Crystal record: In2Ga2N3As (Pmm2)

This crystal was built from In2Ga2P3As (Pmm2; itself made from InP by substitution) by replacing P by N.

The geometry is from PBEsol (VASP, 520 eV cutoff) under symmetry constraints. Values from the machine-learned potential PET-MAD-S 1.6 follow a separate relaxation.

Computing times, on virtual CPUs of a shared server
Method | k-points | One run
PBEsol (VASP) | 7×4×5 | 4.7 min on 1 CPU
PET-MAD-S 1.6 | n/a | under 1 s on 1 CPU
One run is the wall time to compute the 8-atom cell from scratch, at fixed geometry with those k-points, plus any analysis of its bands, orbitals and charges, which differs between methods.

The crystal is orthorhombic (Pmm2). Its primitive cell in fractional coordinates:
a, b, c = 3.559, 7.069, 5.017 Å; α, β, γ = 90°, 90°, 90°
N 0.5 0.7304 0.7229
N 0.5 0.2696 0.7229
N 0 0.5 0.2802
Ga 0.5 0 0.5755
Ga 0.5 0.5 0.4809
As 0 0 0.2728
In 0 0.7175 0.9724
In 0 0.2825 0.9724

In has 1 As at 2.50 and 3 N at 2.18 Å.

Property | PBEsol | PET-MAD-S 1.6
Formation energy (eV/atom) | −0.072 | −0.146
Volume per atom (Å³) | 15.78 | 15.87
Bulk modulus (GPa) | n/a | 122

It has no band gap in PBEsol. Local-orbital LDA in the program SIESTA disagrees on the formation energy, giving −0.329 eV/atom. The tight-binding model GFN1-xTB disagrees on the bulk modulus, giving 77 GPa.

At 0 K, PET-MAD-S 1.6 finds no imaginary vibration in a supercell of 32 atoms.